Relaxed structures: MgCdZn2O4

Films of MgCdZn2O4 with (010) faces were cut to different thicknesses. Each has the bulk's composition, and bare surfaces. Indices refer to the conventional cell of the ordered crystal (Cm). The in-plane lattice was held at the bulk's, and all atoms relaxed.

MgCdZn2O4 (Cm), relaxed in PBE (Quantum ESPRESSO):
{"group": "Cm", "cell": {"a": 12.266, "b": 3.372, "c": 5.837, "beta": 117.58}, "sites": [["Cd", "2a", 0.247, 0, 0.9213], ["Mg", "2a", 0.0074, 0, 0.3379], ["O", "2a", 0.045, 0, 0.713], ["O", "2a", 0.0613, 0.5, 0.2241], ["O", "2a", 0.3081, 0, 0.6208], ["O", "2a", 0.3267, 0.5, 0.1807], ["Zn", "2a", 0.2501, 0.5, 0.4118], ["Zn", "2a", 0.4938, 0, 0.8297]]}

The (010) surface of MgCdZn2O4 (Cm), 5.1 Å film, relaxed in PBE (Quantum ESPRESSO):
24
Lattice="10.8735 -0.0001 0 -0.0843 5.836 0 0 0 16.3753" pbc="T T F"
O 7.259 4.856 6.375
Cd 2.748 0.975 6.529
O 4.849 1.046 6.535
O 1.946 4.77 6.498
O 10.165 0.926 6.612
Zn 8.3 0.6 6.707
Mg 5.394 5.069 6.664
Zn 0.096 5.085 6.774
O 7.44 1.679 8.188
Zn 5.407 1.992 8.188
Mg 10.755 2.009 8.188
O 1.86 2.11 8.188
Cd 7.985 3.793 8.188
Zn 2.65 3.935 8.188
O 10.211 3.904 8.188
O 4.711 3.958 8.188
Zn 0.096 5.085 9.601
Zn 8.3 0.6 9.668
Mg 5.394 5.069 9.711
O 10.165 0.926 9.763
Cd 2.748 0.975 9.846
O 4.849 1.046 9.841
O 1.946 4.77 9.877
O 7.259 4.856 10

The (010) surface of MgCdZn2O4 (Cm), 6.8 Å film, relaxed in PBE (Quantum ESPRESSO):
32
Lattice="10.8735 -0.0001 0 -0.0843 5.836 0 0 0 18.063" pbc="T T F"
O 7.277 4.934 6.29
O 4.84 1.032 6.452
O 1.927 4.732 6.512
Cd 2.738 0.928 6.553
Mg 5.409 5.075 6.621
O 10.169 0.898 6.749
Zn 8.291 0.664 6.768
Zn 0.115 5.068 6.94
Zn 5.406 1.999 8.046
Cd 8.049 3.863 8.018
Zn 2.673 3.863 8.127
O 4.729 3.933 8.093
O 7.435 1.768 8.187
O 1.893 2.043 8.212
Mg 10.792 1.992 8.255
O 10.237 3.894 8.32
O 4.843 0.976 9.743
Mg 5.313 4.91 9.808
Zn 8.152 0.945 9.936
O 1.956 4.686 9.876
O 7.288 4.961 9.851
Cd 2.654 0.945 10.045
O 10.208 1.015 9.97
Zn 10.801 4.917 10.017
Zn 5.594 2.15 11.123
Zn 2.812 3.582 11.295
O 4.691 3.816 11.314
Mg 0.015 2.157 11.442
Cd 8.133 3.846 11.51
O 7.406 1.813 11.551
O 10.234 3.949 11.611
O 1.882 2.017 11.773

The (010) surface of MgCdZn2O4 (Cm), 8.4 Å film, relaxed in PBE (Quantum ESPRESSO):
40
Lattice="10.8735 -0.0001 0 -0.0843 5.836 0 0 0 19.7507" pbc="T T F"
O 7.258 4.896 6.306
Cd 2.758 0.969 6.481
O 1.958 4.769 6.492
O 4.859 1.027 6.558
Zn 8.288 0.627 6.738
O 10.161 0.895 6.673
Mg 5.406 5.061 6.706
Zn 0.126 5.078 6.859
Cd 8.04 3.839 8.05
O 1.875 2.099 8.114
Zn 2.665 3.917 8.145
O 7.455 1.732 8.182
Zn 5.427 1.982 8.169
Mg 10.776 1.983 8.197
O 4.721 3.921 8.184
O 10.247 3.89 8.234
Zn 8.148 0.88 9.875
O 4.899 1.004 9.875
O 10.21 0.983 9.875
Cd 2.694 1.053 9.875
O 1.989 4.755 9.875
Zn -0.057 4.903 9.875
Mg 5.305 4.88 9.875
O 7.288 4.889 9.875
O 10.247 3.89 11.516
O 7.455 1.732 11.569
Zn 5.427 1.982 11.582
Mg 10.776 1.983 11.553
O 1.875 2.099 11.637
Zn 2.665 3.917 11.606
O 4.721 3.921 11.566
Cd 8.04 3.839 11.701
Zn 0.126 5.078 12.892
Zn 8.288 0.627 13.013
Mg 5.406 5.061 13.044
O 10.161 0.895 13.078
O 4.859 1.027 13.193
Cd 2.758 0.969 13.27
O 1.958 4.769 13.259
O 7.258 4.896 13.444
